Trigonal Ta2Co3Ru from first principles

This crystal was modelled from TaCo2 (Fd-3m) by replacing 25% of the Co by Ru in an ordered pattern.

We optimised the atoms and lattice with plane-wave PBEsol in VASP, keeping the symmetry. We then ran OFR2 (VASP) and r2SCAN (GPAW) on the result. For comparison we relaxed it with the machine-learned potential PET-OMat-S.

Computing times, on virtual CPUs of a shared Intel Xeon server
Method | k-points | One run
PBEsol (VASP) | 9×9×9 | not given
OFR2 (VASP) | 9×9×9 | not given
r2SCAN (GPAW) | 9×9×9 | 7.5 min on 8 CPUs
PET-OMat-S | n/a | under 1 s on 1 CPU
One run is the wall time to compute the 6-atom cell from scratch, at fixed geometry with those k-points, plus any analysis of its bands, orbitals and charges, which differs between methods.

A machine-learned potential finds that this structure, once disturbed, distorts and gains at least 8 meV per atom. OFR2 is an orbital-free form of r2SCAN, made for metals, which takes the density's Laplacian in place of the kinetic energy density. The density of states is a broadened average over interpolated bands, and can be 20% or more from the value at the Fermi level itself. The spins were started parallel, and another order may lie lower.

Formation energy (eV/atom): PBEsol gives −0.208, PET-OMat-S gives −0.191
Spin moment per atom (μB): PBEsol gives 0.08, OFR2 gives 0.32, r2SCAN gives 0.79
Volume per atom (Å³): PBEsol gives 12.94, PET-OMat-S gives 13.39
Bulk modulus (GPa): PET-OMat-S gives 239
Density of states within 0.4 eV of E_F (states/eV per atom): PBEsol gives 1.39, OFR2 gives 1.32, r2SCAN gives 0.99

It has no band gap in PBEsol, and the states at the Fermi level are mainly Co d. In Quantum ESPRESSO, PBEsol converged to another spin state.

At 0 K, PET-OMat-S finds it unstable, with imaginary vibration at the zone centre (down to 63i cm⁻¹).

data_Ta2Co3Ru
_symmetry_space_group_name_H-M 'R-3m'
_symmetry_Int_Tables_number 166
_cell_length_a 4.739
_cell_length_b 4.739
_cell_length_c 11.973
_cell_angle_alpha 90
_cell_angle_beta 90
_cell_angle_gamma 120
loop_
_atom_site_label
_atom_site_fract_x
_atom_site_fract_y
_atom_site_fract_z
Ru1 0 0 0.5
Co1 0 0.5 0
Ta1 0 0 0.1218